Crystal record: TaZrSi2 (R-3m)

TaZrSi2 was modelled from TaNbSi2 (R-3m; itself made from TaC by substitution) by replacing Nb by Zr.

Structure relaxed by PBEsol in a DFT program. Also run on that structure: r2SCAN. Relaxed separately: the machine-learned potential MACE-MPA-0.

Computing times, on virtual CPUs of a shared Intel Xeon (Granite Rapids) server
Method | k-points | One run
PBEsol | 11×11×11 | 28 s on 1 CPU
r2SCAN | 11×11×11 | 1.7 min on 1 CPU
MACE-MPA-0 | n/a | 1 s on 1 CPU
One run is the wall time to compute the 4-atom cell from scratch, at fixed geometry with those k-points, plus any analysis of its bands, orbitals and charges, which differs between methods.

The density of states is a broadened average over interpolated bands, and can be 20% or more from the value at the Fermi level itself. The Fermi velocity is from interpolated bands, which at times puts it 10 to 20% too low.

Property | PBEsol | MACE-MPA-0 | r2SCAN
Formation energy (eV/atom) | −0.436 | −0.440 | n/a
Volume per atom (Å³) | 17.74 | 17.93 | n/a
Bulk modulus (GPa) | n/a | 128 | n/a
Density of states at E_F (states/eV per atom) | 0.62 | n/a | 0.55
Mean Fermi velocity (10⁵ m/s) | 5.1 | n/a | 5.2

It has no band gap in PBEsol, and the states at the Fermi level are mainly Ta d and Zr d.

At 0 K, MACE-MPA-0 finds no imaginary vibration in a supercell of 32 atoms.

data_TaZrSi2
_symmetry_space_group_name_H-M 'R-3m'
_symmetry_Int_Tables_number 166
_cell_length_a 3.691
_cell_length_b 3.691
_cell_length_c 18.039
_cell_angle_alpha 90
_cell_angle_beta 90
_cell_angle_gamma 120
loop_
_atom_site_label
_atom_site_fract_x
_atom_site_fract_y
_atom_site_fract_z
Si1 0 0 0.2455
Zr1 0 0 0
Ta1 0 0 0.5